Relaxed structures: In4Ga3As3Sb4

In In4Ga3As3Sb4, one As atom in 6 (next to 4 In) was replaced by P, Se or Te. All runs used one cell of 28 atoms, in which the atoms and the lattice relaxed.

In4Ga3As3Sb4 (P1), relaxed in r2SCAN+D3(BJ):
28
Lattice="-0.0006 -8.6992 0.0006 -9.4916 -2.1755 0.0142 -5.4803 2.1751 -9.8278" pbc="T T T"
In -14.865 -8.701 -9.724
In -14.865 -4.352 -9.724
Sb -7.091 -4.35 -9.557
Sb -7.09 0 -9.557
In -11.488 -6.526 -8.332
In -11.488 -2.176 -8.333
As -12.941 -8.7 -7.913
As -12.941 -4.35 -7.913
Ga -7.933 -4.349 -7.07
Ga -7.932 0 -7.07
Sb -9.343 -6.524 -6.553
Sb -9.343 -2.174 -6.553
Ga -4.372 -6.525 -5.632
Ga -4.372 -2.176 -5.632
Sb -5.876 -4.349 -5.416
Sb -5.875 0 -5.416
In -10.597 -6.526 -4.033
In -10.597 -2.177 -4.033
As -2.623 -6.525 -3.858
As -2.623 -2.175 -3.858
In -7.122 -8.698 -2.896
In -7.122 -4.349 -2.897
As -8.539 -6.523 -2.394
As -8.538 -2.173 -2.394
Ga -3.533 -6.524 -1.563
Ga -3.533 -2.175 -1.563
Sb -4.97 -8.698 -1.115
Sb -4.97 -4.349 -1.116

P substituting for As (next to 4 In) in In4Ga3As3Sb4 (P1), 1 in 6, relaxed in r2SCAN:
28
Lattice="-0.0004 -8.7244 0.0005 -9.5167 -2.1815 0.013 -5.4961 2.1814 -9.8562" pbc="T T T"
In -14.912 -4.368 -9.759
In -14.891 0.002 -9.831
Sb -7.114 -4.371 -9.599
Sb -7.099 0.008 -9.59
In -11.523 -6.549 -8.351
In -11.526 -2.177 -8.348
As -12.999 -8.724 -7.953
As -12.98 -4.364 -7.938
Ga -7.941 -4.367 -7.093
Ga -7.944 0.007 -7.093
Sb -9.367 -6.542 -6.57
Sb -9.358 -2.18 -6.577
Ga -4.392 -6.549 -5.644
Ga -4.375 -2.177 -5.644
Sb -5.893 -4.355 -5.41
Sb -5.9 -0.007 -5.413
In -10.624 -6.545 -4.039
In -10.573 -2.182 -4.022
As -2.618 -6.555 -3.871
As -2.612 -2.17 -3.863
In -7.172 -8.771 -2.887
In -7.172 -4.315 -2.887
As -8.554 -6.543 -2.402
P -8.562 -2.179 -2.414
Ga -3.56 -6.543 -1.578
Ga -3.538 -2.18 -1.565
Sb -4.996 -8.732 -1.119
Sb -4.995 -4.352 -1.118

P substituting for As (next to 4 In) in In4Ga3As3Sb4 (P1), 1 in 6, relaxed in PBEsol:
28
Lattice="-0.0008 -8.6834 0.0008 -9.488 -2.1717 0.012 -5.4805 2.1713 -9.8284" pbc="T T T"
In -14.838 0.001 -9.805
In -14.861 -4.349 -9.728
Sb -7.099 -4.352 -9.578
Sb -7.082 0.009 -9.568
In -11.484 -6.52 -8.326
In -11.488 -2.167 -8.324
As -12.962 -8.683 -7.93
As -12.94 -4.344 -7.916
Ga -7.916 -4.347 -7.077
Ga -7.92 0.007 -7.076
Sb -9.331 -2.17 -6.553
Sb -9.342 -6.51 -6.544
Ga -4.378 -6.519 -5.627
Ga -4.359 -2.167 -5.626
Sb -5.877 -4.334 -5.395
Sb -5.886 -0.008 -5.398
In -10.592 -6.516 -4.021
In -10.538 -2.172 -4.006
As -2.609 -6.525 -3.863
As -2.603 -2.159 -3.854
In -7.154 -8.732 -2.883
In -7.154 -4.292 -2.883
As -8.528 -6.511 -2.392
P -8.537 -2.169 -2.406
Ga -3.553 -6.512 -1.579
Ga -3.529 -2.17 -1.565
Sb -4.988 -8.691 -1.115
Sb -4.986 -4.331 -1.114

P substituting for As (next to 4 In) in In4Ga3As3Sb4 (P1), 1 in 6, relaxed in r2SCAN+D3(BJ):
28
Lattice="-0.0006 -8.6789 0.0005 -9.4685 -2.1703 0.0128 -5.4683 2.1699 -9.805" pbc="T T T"
In -14.812 0.002 -9.776
In -14.834 -4.345 -9.704
Sb -7.08 -4.349 -9.553
Sb -7.065 0.008 -9.544
In -11.461 -6.516 -8.307
In -11.464 -2.166 -8.304
As -12.931 -8.678 -7.909
As -12.911 -4.342 -7.895
Ga -7.901 -4.345 -7.059
Ga -7.904 0.006 -7.058
Sb -9.318 -6.508 -6.532
Sb -9.308 -2.169 -6.539
Ga -4.369 -6.515 -5.614
Ga -4.351 -2.166 -5.613
Sb -5.861 -4.332 -5.385
Sb -5.869 -0.008 -5.387
In -10.572 -6.512 -4.014
In -10.521 -2.171 -3.998
As -2.606 -6.521 -3.852
As -2.6 -2.159 -3.843
In -7.139 -8.725 -2.877
In -7.139 -4.292 -2.877
As -8.51 -6.509 -2.388
P -8.519 -2.168 -2.4
Ga -3.546 -6.509 -1.572
Ga -3.522 -2.169 -1.558
Sb -4.974 -8.686 -1.114
Sb -4.972 -4.33 -1.113

Se substituting for As (next to 4 In) in In4Ga3As3Sb4 (P1), 1 in 6, relaxed in r2SCAN:
28
Lattice="0.0361 -8.8028 -0.0093 -9.5559 -2.1615 0.0204 -5.523 2.2129 -9.9254" pbc="T T T"
In -5.421 -6.586 -9.762
In -14.94 -4.347 -9.796
Sb -7.115 -4.377 -9.657
Sb -7.133 -0.007 -9.658
In -11.55 -6.548 -8.415
In -11.563 -2.158 -8.411
As -12.983 -8.763 -7.995
As -13.008 -4.356 -7.976
Ga -7.961 -4.386 -7.145
Ga -7.984 0.04 -7.146
Sb -9.378 -6.578 -6.633
Sb -9.373 -2.178 -6.639
Ga -4.375 -6.589 -5.699
Ga -4.386 -2.184 -5.684
Sb -5.89 -4.389 -5.476
Sb -5.914 0.007 -5.475
In -10.73 -2.147 -4.165
In -10.654 -6.558 -4.105
As -2.623 -6.587 -3.893
As -2.629 -2.207 -3.888
In -7.101 -8.68 -2.939
In -7.115 -4.445 -2.931
As -8.614 -6.568 -2.406
Se -8.603 -2.169 -2.42
Ga -3.541 -6.592 -1.581
Ga -3.552 -2.184 -1.582
Sb -4.967 -8.799 -1.117
Sb -4.979 -4.387 -1.111

Se substituting for As (next to 4 In) in In4Ga3As3Sb4 (P1), 1 in 6, relaxed in PBEsol:
28
Lattice="0.0373 -8.7688 -0.0087 -9.5077 -2.1516 0.0175 -5.4988 2.2059 -9.8832" pbc="T T T"
In -5.396 -6.562 -9.723
In -14.866 -4.33 -9.75
Sb -7.085 -4.359 -9.627
Sb -7.102 -0.01 -9.626
In -11.492 -6.52 -8.375
In -11.504 -2.145 -8.371
As -12.918 -8.725 -7.965
As -12.941 -4.336 -7.942
Ga -7.922 -4.368 -7.122
Ga -7.947 0.046 -7.123
Sb -9.331 -6.55 -6.598
Sb -9.322 -2.167 -6.609
Ga -4.356 -6.564 -5.673
Ga -4.365 -2.173 -5.657
Sb -5.86 -4.37 -5.457
Sb -5.888 0.007 -5.456
In -10.602 -6.531 -4.084
In -10.67 -2.137 -4.144
As -2.608 -6.562 -3.879
As -2.613 -2.198 -3.874
In -7.067 -8.646 -2.93
In -7.082 -4.424 -2.923
As -8.573 -6.54 -2.393
Se -8.555 -2.158 -2.411
Ga -3.531 -6.565 -1.579
Ga -3.538 -2.173 -1.579
Sb -4.946 -8.765 -1.109
Sb -4.957 -4.368 -1.104

Se substituting for As (next to 4 In) in In4Ga3As3Sb4 (P1), 1 in 6, relaxed in r2SCAN+D3(BJ):
28
Lattice="0.0367 -8.7568 -0.0097 -9.5041 -2.1493 0.0204 -5.4931 2.2014 -9.8735" pbc="T T T"
In -5.388 -6.551 -9.709
In -14.857 -4.324 -9.739
Sb -7.078 -4.354 -9.611
Sb -7.096 -0.007 -9.611
In -11.484 -6.512 -8.371
In -11.496 -2.145 -8.366
As -12.908 -8.716 -7.952
As -12.933 -4.332 -7.931
Ga -7.917 -4.364 -7.11
Ga -7.941 0.041 -7.111
Sb -9.325 -6.543 -6.594
Sb -9.318 -2.167 -6.6
Ga -4.349 -6.555 -5.668
Ga -4.361 -2.173 -5.652
Sb -5.855 -4.366 -5.45
Sb -5.88 0.007 -5.449
In -10.598 -6.523 -4.081
In -10.671 -2.134 -4.14
As -2.609 -6.553 -3.872
As -2.614 -2.195 -3.868
In -7.067 -8.634 -2.929
In -7.081 -4.42 -2.922
As -8.569 -6.533 -2.391
Se -8.556 -2.157 -2.406
Ga -3.525 -6.557 -1.574
Ga -3.536 -2.172 -1.575
Sb -4.944 -8.753 -1.114
Sb -4.955 -4.364 -1.108

Te substituting for As (next to 4 In) in In4Ga3As3Sb4 (P1), 1 in 6, relaxed in r2SCAN:
28
Lattice="0.0388 -8.8487 -0.0106 -9.605 -2.17 0.0297 -5.5426 2.2247 -9.9656" pbc="T T T"
In -14.992 -4.358 -9.836
In -5.494 -6.627 -9.651
Sb -7.135 -4.375 -9.67
Sb -7.173 -0.029 -9.674
In -11.606 -6.569 -8.451
In -11.624 -2.175 -8.459
As -13.015 -8.803 -7.996
As -13.069 -4.377 -8.005
Ga -8.033 -4.399 -7.165
Ga -8.041 0.033 -7.161
Sb -9.429 -6.616 -6.665
Sb -9.444 -2.183 -6.667
Ga -4.386 -6.617 -5.727
Ga -4.416 -2.202 -5.719
Sb -5.917 -4.418 -5.536
Sb -5.93 0.013 -5.524
In -10.894 -2.16 -4.246
In -10.698 -6.583 -4.129
As -2.645 -6.601 -3.907
As -2.667 -2.24 -3.912
In -7.044 -8.632 -2.971
In -7.061 -4.559 -2.964
As -8.65 -6.602 -2.417
Te -8.638 -2.178 -2.403
Ga -3.522 -6.631 -1.57
Ga -3.56 -2.188 -1.589
Sb -4.958 -8.834 -1.105
Sb -4.961 -4.419 -1.105

Te substituting for As (next to 4 In) in In4Ga3As3Sb4 (P1), 1 in 6, relaxed in PBEsol:
28
Lattice="0.0402 -8.8141 -0.0096 -9.5573 -2.1598 0.0206 -5.5252 2.218 -9.92" pbc="T T T"
In -14.926 -4.34 -9.792
In -5.474 -6.602 -9.605
Sb -7.11 -4.358 -9.635
Sb -7.15 -0.031 -9.642
In -11.554 -6.54 -8.413
In -11.569 -2.162 -8.42
As -12.953 -8.766 -7.969
As -13.008 -4.356 -7.976
Ga -8 -4.378 -7.14
Ga -8.009 0.038 -7.137
Sb -9.387 -6.586 -6.634
Sb -9.4 -2.171 -6.636
Ga -4.37 -6.59 -5.7
Ga -4.401 -2.191 -5.69
Sb -5.893 -4.4 -5.519
Sb -5.906 0.014 -5.508
In -10.838 -2.149 -4.222
In -10.649 -6.555 -4.111
As -2.634 -6.573 -3.893
As -2.655 -2.232 -3.899
In -7.014 -8.598 -2.965
In -7.03 -4.535 -2.956
As -8.611 -6.573 -2.408
Te -8.595 -2.167 -2.396
Ga -3.511 -6.605 -1.567
Ga -3.549 -2.178 -1.586
Sb -4.938 -8.799 -1.102
Sb -4.939 -4.401 -1.102

Te substituting for As (next to 4 In) in In4Ga3As3Sb4 (P1), 1 in 6, relaxed in r2SCAN+D3(BJ):
28
Lattice="0.0397 -8.8019 -0.0113 -9.5518 -2.1572 0.0321 -5.5095 2.2128 -9.9122" pbc="T T T"
In -14.903 -4.334 -9.776
In -5.458 -6.592 -9.595
Sb -7.094 -4.352 -9.621
Sb -7.133 -0.03 -9.626
In -11.536 -6.533 -8.406
In -11.553 -2.162 -8.412
As -12.99 -4.353 -7.956
As -12.934 -8.756 -7.949
Ga -7.986 -4.375 -7.129
Ga -7.995 0.034 -7.125
Sb -9.372 -6.581 -6.625
Sb -9.386 -2.171 -6.625
Ga -4.357 -6.582 -5.696
Ga -4.389 -2.19 -5.686
Sb -5.881 -4.395 -5.51
Sb -5.894 0.012 -5.498
In -10.833 -2.147 -4.218
In -10.64 -6.547 -4.104
As -2.63 -6.565 -3.885
As -2.652 -2.228 -3.891
In -7.009 -8.585 -2.961
In -7.026 -4.533 -2.953
As -8.605 -6.566 -2.4
Te -8.591 -2.166 -2.385
Ga -3.504 -6.596 -1.562
Ga -3.543 -2.176 -1.581
Sb -4.933 -8.788 -1.1
Sb -4.936 -4.396 -1.1
